Relaxed structures from a DFT study of interstitial P in LiTaO3 (R3c)

They can include metastable forms and reference structures, such as a clean host or a free molecule. Learned potentials proposed many of the starting structures, and made any amorphous part.

A periodic cell (Li16O48PTa16, charge -1), relaxed in DD-RSH-CAM:
81
Lattice="5.1374 -8.8982 0 -5.1374 -8.8982 0 -5.1374 -2.9661 -9.201" pbc="T T T"
Li -7.706 -16.285 -9.183
Li -0.082 -11.828 -9.153
Ta -5.23 -14.893 -8.514
Ta -7.683 -10.382 -8.498
Ta -5.112 -5.938 -8.499
Ta -2.61 -10.312 -8.426
P -3.864 -13.091 -7.88
O -4.103 -16.177 -7.581
O -6.944 -15.092 -7.631
O -4.156 -19.478 -7.488
O -1.573 -15.153 -7.522
O -6.713 -11.692 -7.493
O -1.466 -11.537 -7.505
O -7.074 -8.882 -7.512
O -1.897 -8.804 -7.505
O -4.154 -7.236 -7.497
O -4.573 -4.401 -7.49
O -4.163 -10.338 -7.382
Li -5.125 -17.773 -6.931
Li -2.599 -4.478 -6.915
Li -5.177 -8.825 -6.819
O -4.953 -13.843 -6.75
Li -1.979 -13.496 -6.743
Ta -2.583 -16.329 -6.216
Ta -5.141 -11.845 -6.23
Ta 0.035 -11.771 -6.155
Ta -2.578 -7.393 -6.195
O -3.603 -17.593 -5.218
O -3.08 -14.785 -5.226
O -1 -13.096 -5.209
O -5.763 -10.255 -5.221
O -0.641 -10.275 -5.202
O -3.565 -8.647 -5.173
O -6.089 -7.635 -5.222
O -0.934 -7.564 -5.222
O -3.158 -5.827 -5.236
O -3.564 -12.051 -5.121
O -3.541 -3.12 -5.147
Li -5.113 -14.67 -4.988
O -6.232 -12.95 -5.006
Li -7.676 -10.372 -4.589
Li -2.613 -10.359 -4.626
Li -0.004 -14.798 -4.549
Ta -2.589 -13.314 -3.891
Ta -5.196 -8.9 -3.907
Ta -0.018 -8.839 -3.883
Ta -2.567 -4.451 -3.866
O -1.65 -18.007 -2.888
O -1.571 -14.619 -2.922
O -4.2 -13.577 -2.904
O 0.892 -13.578 -2.928
O -1.96 -11.797 -2.93
O -4.152 -10.186 -2.927
O 0.981 -10.113 -2.887
O -1.638 -9.085 -2.894
O -4.541 -7.357 -2.931
O 0.628 -7.369 -2.871
O -1.978 -2.889 -2.866
O -1.601 -5.734 -2.847
Li -5.158 -11.869 -2.389
Li -2.542 -16.276 -2.265
Li 0.004 -11.876 -2.278
Li -2.616 -7.395 -2.291
Ta -0.015 -14.851 -1.609
Ta -2.621 -10.373 -1.621
Ta 2.546 -10.44 -1.581
Ta -0.004 -5.915 -1.597
O 1.495 -11.789 -0.803
O -1.014 -10.67 -0.664
O -1.06 -16.112 -0.642
O -0.654 -13.335 -0.635
O -3.62 -11.681 -0.646
O -3.197 -8.864 -0.602
O -1.009 -7.242 -0.623
O -3.524 -6.189 -0.614
O 1.62 -6.145 -0.606
O -0.621 -4.404 -0.623
O -0.986 -1.707 -0.567
O 1.908 -8.89 -0.513
Li -0.093 -8.955 -0.437
Li 2.519 -13.344 -0.025

A periodic cell (Li16O48PTa16, charge -2, net moment 1 μB), relaxed in DD-RSH-CAM:
81
Lattice="5.1374 -8.8982 0 -5.1374 -8.8982 0 -5.1374 -2.9661 -9.201" pbc="T T T"
Li -5.184 -11.816 -9.155
Li -0.027 -11.787 -9.096
Ta -5.142 -14.843 -8.476
Ta -7.777 -10.367 -8.458
Ta -2.495 -10.411 -8.528
Ta -5.179 -5.965 -8.483
O -6.623 -11.691 -7.599
O -1.922 -8.836 -7.56
O -4.156 -16.139 -7.505
O -6.767 -15.05 -7.537
O -1.648 -15.079 -7.497
O -4.485 -13.313 -7.542
O -1.51 -11.642 -7.515
O -4.167 -10.607 -7.549
O -7.099 -8.893 -7.463
O -4.157 -7.249 -7.493
O -4.19 -19.587 -7.409
O -4.565 -4.505 -7.425
Li 0.002 -8.987 -6.967
Li -7.663 -13.296 -6.891
Li -2.536 -13.288 -6.892
Li -5.151 -8.946 -6.936
Ta -2.612 -16.32 -6.198
Ta -5.114 -11.842 -6.236
Ta -2.538 -7.462 -6.226
Ta 0.082 -11.948 -6.028
O -3.213 -3.139 -5.451
O -1.251 -13.282 -5.388
O -6.061 -13.171 -5.272
O -5.723 -10.298 -5.255
O -3.062 -5.914 -5.284
O -3.577 -17.639 -5.217
O -3.283 -14.855 -5.188
O -3.538 -12.08 -5.219
O -0.608 -10.376 -5.18
O -3.56 -8.706 -5.207
O -0.918 -7.685 -5.239
O -6.087 -7.619 -5.236
Li -5.054 -5.991 -5.137
Li -7.64 -10.401 -4.675
Li -2.565 -10.45 -4.564
Li -0.045 -5.932 -4.575
Ta -2.611 -13.402 -3.876
Ta -5.15 -8.863 -3.91
Ta -0.002 -8.89 -3.891
Ta -2.461 -4.445 -3.938
P 0.387 -12.978 -3.554
O -1.397 -5.858 -3.067
O -1.865 -2.856 -2.968
O -1.614 -17.986 -2.926
O -4.254 -13.552 -2.932
O -2.133 -11.809 -2.923
O -4.173 -10.145 -2.892
O 1.052 -10.109 -2.886
O -1.623 -9.154 -2.9
O 0.65 -7.414 -2.889
O -4.516 -7.344 -2.943
O -1.795 -14.731 -2.803
Li -5.122 -11.879 -2.338
Li -2.532 -7.341 -2.334
Li 2.541 -7.458 -2.209
O -3.468 -4.868 -2.21
Li -0.08 -11.408 -2.018
Ta -0.015 -14.745 -1.734
Ta -2.647 -10.377 -1.566
Ta 2.609 -10.382 -1.619
Ta -0.024 -5.946 -1.614
O -1.064 -16.089 -0.658
O -1.113 -7.195 -0.663
O -0.607 -13.274 -0.614
O -3.614 -11.707 -0.604
O 1.528 -11.595 -0.633
O -0.989 -10.597 -0.612
O -3.248 -8.916 -0.554
O 1.987 -8.847 -0.641
O 1.564 -6.154 -0.595
O -0.67 -4.41 -0.649
O -0.939 -1.703 -0.582
Li -2.705 -4.525 -0.468
O -3.713 -6.32 -0.406
Li -2.552 -13.39 -0.067

A periodic cell (Li16O48PTa16, charge -3), relaxed in DD-RSH-CAM:
81
Lattice="5.1374 -8.8982 0 -5.1374 -8.8982 0 -5.1374 -2.9661 -9.201" pbc="T T T"
Li -7.573 -7.415 -9.15
Ta -5.15 -14.759 -8.521
Ta -2.585 -10.42 -8.49
Ta -5.087 -5.906 -8.487
Ta -7.773 -10.309 -8.329
O -4.477 -19.873 -7.995
Li -5.086 -17.72 -7.848
O -6.92 -8.649 -7.692
O -1.581 -15.045 -7.566
O -4.104 -15.998 -7.547
O -6.736 -15.028 -7.499
O -4.519 -13.255 -7.538
O -6.722 -11.672 -7.472
O -4.218 -10.576 -7.511
O -1.896 -8.862 -7.55
O -4.061 -7.239 -7.547
O -1.662 -11.667 -7.42
O -4.515 -4.511 -7.387
Li -5.125 -8.835 -6.999
Li -2.477 -13.395 -6.944
Li -2.607 -4.455 -6.815
Ta -2.584 -16.321 -6.203
Ta -5.126 -11.865 -6.193
Ta 0.073 -11.681 -6.237
Ta -2.507 -7.46 -6.212
P -3.445 -18.572 -5.982
O -3.057 -14.512 -5.486
O -6.122 -13.161 -5.197
O -0.938 -13.074 -5.189
O -5.679 -10.347 -5.184
O -3.557 -8.711 -5.233
O -6.022 -7.616 -5.236
O -0.946 -7.643 -5.182
O -3.141 -5.963 -5.194
O -3.524 -3.389 -5.178
O -3.542 -12.002 -5.149
O -0.823 -10.452 -5.067
Li -5.12 -5.835 -4.908
Li -4.869 -14.908 -4.654
O -3.559 -16.55 -4.473
Li -2.603 -10.347 -4.514
Li -2.253 -1.727 -4.301
Ta -2.5 -13.331 -4.012
Ta 0.123 -8.94 -4.041
Ta -5.117 -8.857 -3.922
Ta -2.557 -4.517 -3.877
O -1.529 -14.655 -2.976
O -4.151 -13.78 -3.002
O -1.612 -9.201 -2.978
O -1.581 -18.055 -2.927
O 0.967 -13.575 -2.858
O -1.969 -11.875 -2.879
O -4.115 -10.168 -2.928
O 1.09 -10.215 -2.918
O -1.912 -2.967 -2.901
Li -2.717 -16.321 -2.76
O -4.485 -7.402 -2.843
O -1.607 -5.791 -2.849
O 0.353 -7.61 -2.531
Li -0.004 -11.829 -2.425
Li 0.075 -3.071 -2.253
Li -2.433 -7.523 -2.214
Ta -2.522 -10.324 -1.658
Ta -0.041 -14.824 -1.628
Ta 2.585 -10.394 -1.568
Ta -0.004 -5.993 -1.573
O -0.881 -10.581 -0.657
O -3.057 -8.807 -0.693
O -0.554 -4.334 -0.698
O -1.066 -16.095 -0.636
O -0.642 -13.312 -0.582
O 1.592 -11.682 -0.615
O -3.551 -11.628 -0.625
O 1.962 -8.896 -0.574
O -0.911 -1.653 -0.607
O -1.117 -7.116 -0.467
O 1.594 -6.15 -0.541
O -3.678 -6.113 -0.428
Li -5.046 -8.844 -0.339
Li -0.077 -8.789 -0.177
Li 2.514 -4.438 -0.04

A periodic cell (Li16O48PTa16, charge +2, net moment 1 μB), relaxed in DD-RSH-CAM:
81
Lattice="5.1374 -8.8982 0 -5.1374 -8.8982 0 -5.1374 -2.9661 -9.201" pbc="T T T"
Li -2.58 -16.357 -9.133
Li -5.162 -11.835 -9.138
Li -5.095 -2.963 -9.131
Ta -7.711 -10.389 -8.573
Ta -5.166 -14.86 -8.445
Ta -2.576 -10.353 -8.44
Ta -5.107 -5.938 -8.444
O -4.145 -16.105 -7.471
O -1.616 -15.07 -7.497
O -6.809 -15.021 -7.462
O -4.538 -13.304 -7.506
O -1.55 -11.666 -7.499
O -4.169 -10.603 -7.474
O -1.894 -8.838 -7.467
O -4.14 -7.29 -7.457
O -4.518 -4.436 -7.468
O -4.124 -19.538 -7.43
O -6.708 -11.601 -7.427
O -7.15 -8.905 -7.43
Li -5.056 -17.821 -6.926
Li -7.728 -13.271 -6.926
Li -5.198 -8.965 -6.943
Li -2.568 -13.352 -6.847
Ta -2.574 -7.422 -6.267
Ta -2.558 -16.269 -6.16
Ta -5.101 -11.906 -6.161
Ta -0.046 -11.883 -6.158
Li -7.692 -10.363 -5.993
O -3.681 -17.498 -5.243
O -3.185 -14.756 -5.188
O -1.039 -13.177 -5.183
O -6.164 -13.131 -5.158
O -3.485 -12.105 -5.182
O -5.608 -10.308 -5.246
O -0.583 -10.341 -5.168
O -6.101 -7.67 -5.152
O -0.981 -7.568 -5.152
O -3.23 -5.959 -5.157
O -3.561 -3.336 -5.227
O -3.496 -8.722 -5.15
Li -0.084 -14.851 -4.555
Li -5.11 -14.754 -4.556
Li -2.507 -10.453 -4.558
Ta -2.573 -13.352 -3.854
Ta -4.976 -8.901 -3.94
Ta -0.093 -8.761 -3.942
Ta -2.647 -4.599 -3.938
P 2.563 -10.387 -3.752
O 1.154 -10.168 -2.961
O -1.681 -18.183 -2.947
O -1.571 -14.656 -2.876
O -4.204 -13.562 -2.881
O 0.926 -13.593 -2.876
O -1.937 -11.822 -2.886
O -4.113 -10.2 -2.87
O -1.599 -9.139 -2.876
O -4.549 -7.396 -2.878
O 0.611 -7.355 -2.881
O -1.565 -5.716 -2.871
O -2.057 -2.809 -2.949
Li 0.014 -11.897 -2.261
Li -2.57 -7.422 -2.294
Li 2.533 -7.417 -2.254
Li 0.012 -2.945 -2.252
Ta -0.047 -14.839 -1.551
Ta -2.544 -10.43 -1.552
Ta 0.023 -5.893 -1.55
Ta 2.567 -10.381 -1.112
O -1.024 -16.154 -0.594
O -0.657 -13.329 -0.564
O 1.503 -11.816 -0.562
O -3.529 -11.706 -0.554
O -0.914 -10.606 -0.594
O -3.168 -8.874 -0.592
O 1.86 -8.73 -0.577
O -1.003 -7.206 -0.584
O -3.535 -6.165 -0.584
O 1.625 -6.11 -0.555
O -0.629 -4.382 -0.598
O -0.786 -1.69 -0.55
Li -2.568 -13.354 -0.068
